Relaxed structures: NbSe2

In NbSe2, one Nb atom in 12 (site 2 of 3) was replaced by Zn or Rh. All runs used one cell of 36 atoms, in which the atoms and the lattice relaxed.

Zn substituting for Nb (site 2 of 3) in NbSe2 (P-6m2), 1 in 12, relaxed in r2SCAN+D3(BJ) (our DFT code):
{"group": "P-62m", "cell": {"a": 6.013, "c": 25.325}, "sites": [["Nb", "2d", "1/3", "2/3", 0.5], ["Nb", "3f", 0, 0.6666, 0], ["Nb", "6i", 0, 0.6665, 0.2478], ["Se", "2e", 0, 0, 0.0654], ["Se", "4h", "1/3", "2/3", 0.0654], ["Se", "6i", 0, 0.3329, 0.3135], ["Se", "6i", 0, 0.3333, 0.1826], ["Se", "6i", 0, 0.6523, 0.4338], ["Zn", "1b", 0, 0, 0.5]]}

Zn substituting for Nb (site 2 of 3) in NbSe2 (P-6m2), 1 in 12, relaxed in rVV10 (our DFT code):
{"group": "P-62m", "cell": {"a": 6.104, "c": 25.41}, "sites": [["Nb", "2d", "1/3", "2/3", 0.5], ["Nb", "3f", 0, 0.6666, 0], ["Nb", "6i", 0, 0.6665, 0.2482], ["Se", "2e", 0, 0, 0.0663], ["Se", "4h", "1/3", "2/3", 0.0663], ["Se", "6i", 0, 0.3329, 0.3147], ["Se", "6i", 0, 0.3334, 0.1821], ["Se", "6i", 0, 0.6513, 0.4327], ["Zn", "1b", 0, 0, 0.5]]}

Zn substituting for Nb (site 2 of 3) in NbSe2 (P-6m2), 1 in 12, relaxed in BEEF-vdW (VASP):
{"group": "P-62m", "cell": {"a": 6.055, "c": 26.878}, "sites": [["Nb", "2d", "1/3", "2/3", 0.5], ["Nb", "3f", 0, 0.6666, 0], ["Nb", "6i", 0, 0.6667, 0.2471], ["Se", "2e", 0, 0, 0.0625], ["Se", "4h", "1/3", "2/3", 0.0625], ["Se", "6i", 0, 0.3333, 0.3098], ["Se", "6i", 0, 0.3334, 0.1847], ["Se", "6i", 0, 0.6502, 0.4365], ["Zn", "1b", 0, 0, 0.5]]}

Zn substituting for Nb (site 2 of 3) in NbSe2 (P-6m2), 1 in 12, relaxed in HSE06+D3(BJ) (our DFT code):
{"group": "P-62m", "cell": {"a": 5.9, "c": 24.129}, "sites": [["Nb", "2d", "1/3", "2/3", 0.5], ["Nb", "3f", 0, 0.6665, 0], ["Nb", "6i", 0, 0.6659, 0.2472], ["Se", "2e", 0, 0, 0.0684], ["Se", "4h", "1/3", "2/3", 0.0684], ["Se", "6i", 0, 0.3324, 0.3159], ["Se", "6i", 0, 0.3332, 0.1789], ["Se", "6i", 0, 0.6524, 0.4306], ["Zn", "1b", 0, 0, 0.5]]}

Rh substituting for Nb (site 2 of 3) in NbSe2 (P-6m2), 1 in 12, relaxed in r2SCAN+D3(BJ) (our DFT code):
{"group": "P-62m", "cell": {"a": 5.974, "c": 25.014}, "sites": [["Nb", "2d", "1/3", "2/3", 0.5], ["Nb", "3f", 0, 0.6666, 0], ["Nb", "6i", 0, 0.6676, 0.2512], ["Rh", "1b", 0, 0, 0.5], ["Se", "2e", 0, 0, 0.0665], ["Se", "4h", "1/3", "2/3", 0.0665], ["Se", "6i", 0, 0.334, 0.1852], ["Se", "6i", 0, 0.335, 0.318], ["Se", "6i", 0, 0.6711, 0.4347]]}

Rh substituting for Nb (site 2 of 3) in NbSe2 (P-6m2), 1 in 12, relaxed in rVV10 (our DFT code):
{"group": "P-62m", "cell": {"a": 6.063, "c": 25.239}, "sites": [["Nb", "2d", "1/3", "2/3", 0.5], ["Nb", "3f", 0, 0.6666, 0], ["Nb", "6i", 0, 0.6673, 0.2509], ["Rh", "1b", 0, 0, 0.5], ["Se", "2e", 0, 0, 0.0671], ["Se", "4h", "1/3", "2/3", 0.0671], ["Se", "6i", 0, 0.3338, 0.1843], ["Se", "6i", 0, 0.3348, 0.3183], ["Se", "6i", 0, 0.6692, 0.4339]]}

Rh substituting for Nb (site 2 of 3) in NbSe2 (P-6m2), 1 in 12, relaxed in BEEF-vdW (VASP):
{"group": "P-62m", "cell": {"a": 6.018, "c": 26.11}, "sites": [["Nb", "2d", "1/3", "2/3", 0.5], ["Nb", "3f", 0, 0.6666, 0], ["Nb", "6i", 0, 0.6672, 0.2524], ["Rh", "1b", 0, 0, 0.5], ["Se", "2e", 0, 0, 0.0646], ["Se", "4h", "1/3", "2/3", 0.0646], ["Se", "6i", 0, 0.3337, 0.1881], ["Se", "6i", 0, 0.3343, 0.3171], ["Se", "6i", 0, 0.6701, 0.4365]]}

Rh substituting for Nb (site 2 of 3) in NbSe2 (P-6m2), 1 in 12, relaxed in HSE06+D3(BJ) (our DFT code):
{"group": "P-62m", "cell": {"a": 5.847, "c": 23.958}, "sites": [["Nb", "2d", "1/3", "2/3", 0.5], ["Nb", "3f", 0, 0.6665, 0], ["Nb", "6i", 0, 0.6695, 0.2499], ["Rh", "1b", 0, 0, 0.5], ["Se", "2e", 0, 0, 0.0694], ["Se", "4h", "1/3", "2/3", 0.0694], ["Se", "6i", 0, 0.3347, 0.181], ["Se", "6i", 0, 0.3361, 0.3197], ["Se", "6i", 0, 0.6711, 0.4317]]}
